Relaxed structures: CrTi2NbN4

In CrTi2NbN4, every Ti atom was replaced by V, Zr or Hf. Each began in the structure of CrTi2NbN4, and the atoms and the lattice relaxed within its symmetry.

CrHf2NbN4 (C2/m), held on the lattice of CrTi2NbN4, spin-polarized, relaxed in PBEsol (VASP):
{"group": "C2/m", "cell": {"a": 9.894, "b": 2.998, "c": 5.134, "beta": 99.85}, "sites": [["Cr", "2d", 0, 0.5, 0.5], ["Hf", "4i", 0.2492, 0.5, 0.2525], ["N", "4i", 0.1167, 0, 0.3831], ["N", "4i", 0.1227, 0.5, 0.8631], ["Nb", "2a", 0, 0, 0]]}
